Relaxed structures: PbI2

Films of PbI2 with (001) faces were cut to different thicknesses. Each has the bulk's composition, and bare surfaces. The in-plane lattice was held at the bulk's, and all atoms relaxed.

The (001) surface of PbI2 (P42/mnm), 4.7 Å film, relaxed in PBEsol (Quantum ESPRESSO):
6
Lattice="7.5446 0 0 0 7.5446 0 0 0 15.3668" pbc="T T F"
I 6.01 1.535 6.323
I 1.535 6.01 6.323
Pb 3.772 3.772 7.037
Pb 0 0 8.33
I 2.238 2.238 9.044
I 5.307 5.307 9.044

The (001) surface of PbI2 (P42/mnm), 7.1 Å film, relaxed in PBEsol (Quantum ESPRESSO):
9
Lattice="7.5446 0 0 0 7.5446 0 0 0 17.7335" pbc="T T F"
I 5.987 1.558 6.57
I 1.558 5.987 6.57
Pb 3.772 3.772 6.658
Pb 0 0 8.867
I 2.296 2.296 8.867
I 5.249 5.249 8.867
Pb 3.772 3.772 11.075
I 5.987 1.558 11.163
I 1.558 5.987 11.163

The (001) surface of PbI2 (P42/mnm), 9.5 Å film, relaxed in PBEsol (Quantum ESPRESSO):
12
Lattice="7.5446 0 0 0 7.5446 0 0 0 20.1003" pbc="T T F"
I 5.985 1.56 6.35
I 1.56 5.985 6.35
Pb 3.772 3.772 6.915
Pb 0 0 8.429
I 2.266 2.266 9.016
I 5.278 5.278 9.016
I 6.039 1.506 11.085
I 1.506 6.039 11.085
Pb 3.772 3.772 11.671
Pb 0 0 13.185
I 2.212 2.212 13.75
I 5.332 5.332 13.75

The (001) surface of PbI2 (P42/mnm), 11.8 Å film, relaxed in PBEsol (Quantum ESPRESSO):
15
Lattice="7.5446 0 0 0 7.5446 0 0 0 22.467" pbc="T T F"
I 5.994 1.55 6.503
I 1.55 5.994 6.503
Pb 3.772 3.772 6.742
Pb 0 0 8.695
I 2.268 2.268 8.874
I 5.277 5.277 8.874
I 6.045 1.5 11.234
Pb 3.772 3.772 11.234
I 1.5 6.045 11.234
I 2.268 2.268 13.593
I 5.277 5.277 13.593
Pb 0 0 13.772
Pb 3.772 3.772 15.725
I 5.994 1.55 15.964
I 1.55 5.994 15.964
